Trigonal RuCu2Al3 from first principles

This crystal was modelled from RhCu2Al3 (P-3m1) by replacing Rh by Ru.

How was it computed?
Structure relaxed by r2SCAN in our DFT code. Relaxed separately: the hybrid HSE06 (our DFT code).

Computing times, on virtual CPUs of a shared AMD EPYC server
Method | k-points | One run
r2SCAN (our DFT code) | 11×11×7 | 34 s on 1 CPU
mBEEF (VASP) | 11×11×7 | not given
r2SCAN+SOC (our DFT code) | 11×11×7 | 53 s on 1 CPU
HSE03+SOC (our DFT code) | 9×9×6 | 76 s on 16 CPUs
HSE06 (our DFT code) | 9×9×6 | 37 s on 4 CPUs
One run is the wall time to compute the 6-atom cell from scratch, at fixed geometry with those k-points, plus any analysis of its bands, orbitals and charges, which differs between methods.

The plasma energy is the unscreened one, from the bands' slopes on the Fermi surface, which was sampled on a fine grid of its own, and not on the k-mesh. It is not the plasmon's energy, which is shifted by transitions between bands. Among metals that have been measured, Drude fits to optical data mostly come within 10% of such values for simple and noble metals. They are up to about 40% lower for transition metals and their compounds, and lower still for strongly correlated ones. The mean over directions is a root mean square. The resistivity is only the part that phonons cause in a perfect, ordered crystal, by the Boltzmann equation with harmonic phonons and no thermal expansion. In tests, half of 74 compounds measured 1.1 to 2 times r2SCAN's value, or 1.2 to 2.1 times PBEsol's, in part from their defects. A quarter measured more, carbides often several times as much, and a few about a third less than was computed. The mean over directions is the inverse of the mean conductivity, and is near a polycrystal's value. HSE06 tends to make a metal's bands too wide and its moments too large, so a GGA is often nearer to measurement.

Where are the atoms?
The crystal is trigonal (P-3m1). Its primitive cell in extended XYZ format, in Å:
6
Lattice="4.1632 0 0 -2.0816 3.6055 0 0 0 5.207" pbc="T T T"
Al 0 0 2.604
Al 0 2.404 4.31
Al 2.082 1.202 0.897
Cu 0 2.404 1.622
Cu 2.082 1.202 3.585
Ru 0 0 0

What does the calculation predict?
Method | Formation energy (eV/atom) | Volume per atom (Å³) | Resistivity from phonons at 300 K (mean over directions), in μΩ cm | Drude plasma energy (mean over directions), in eV
r2SCAN | −0.440 | 13.03 | 10.7 | 5.19
HSE06 | −0.474 | 13.14 | n/a | n/a

It has no band gap in r2SCAN. It has none in HSE03+SOC or HSE06 either.

What is known of its stability?
At 0 K, r2SCAN finds no imaginary vibration in a supercell of 192 atoms.